Computed properties of H4NiPdS2O10 (P-1)

This crystal was modelled from H2NiSO5 (C2/c) by replacing 50% of the Ni by Pd in an ordered pattern.

Structure relaxed by PBE in the program VASP. Also run on that structure: the hybrid HSE06 (VASP). Relaxed separately: the machine-learned potential MACE-MPA-0.

Computing times, on virtual CPUs of a shared server
Method | k-points | One run
PBE (VASP) | 6×6×4 | 4.8 min on 12 CPUs
HSE06 (VASP) | 2×2×2 | 4.9 min on 8 CPUs
MACE-MPA-0 | n/a | under 1 s on 1 CPU
One run is the wall time to compute the 18-atom cell from scratch, at fixed geometry with those k-points, plus any analysis of its bands, orbitals and charges, which differs between methods.

The cell's proportions changed by 24% as it relaxed. The formation energy's elemental references include the S8 molecule. The spins were started parallel, and another order may lie lower.

data_H4NiPdS2O10
_symmetry_space_group_name_H-M 'P-1'
_symmetry_Int_Tables_number 2
_cell_length_a 5.03
_cell_length_b 5.31
_cell_length_c 7.844
_cell_angle_alpha 101.46
_cell_angle_beta 101.69
_cell_angle_gamma 93.47
loop_
_atom_site_label
_atom_site_fract_x
_atom_site_fract_y
_atom_site_fract_z
H1 0.525 0.6189 0.1691
H2 0.3732 0.3921 0.2354
O1 0.8391 0.2096 0.1077
O2 0.8028 0.1625 0.4053
O3 0.2324 0.1222 0.3082
O4 0.1556 0.218 0.8193
O5 0.3481 0.5466 0.1846
S1 0.9241 0.064 0.2478
Pd1 0.5 0 0.5
Ni1 0 0.5 0

Ni has 6 O at 2.00 to 2.15 Å; Pd has 4 O at 2.04 Å; S has 4 O at 1.47 to 1.52 Å.

Band gap (eV): PBE gives 1.03, HSE06 gives 3.23
Formation energy (eV/atom): PBE gives −1.059
Spin moment per atom (μB): PBE gives 0.11, HSE06 gives 0.11
Volume per atom (Å³): PBE gives 11.11, MACE-MPA-0 gives 11.14
Bulk modulus (GPa): MACE-MPA-0 gives 34

In PBE the conduction edge is mainly Ni d and Pd d.

At 0 K, MACE-MPA-0 finds no imaginary vibration in a supercell of 72 atoms.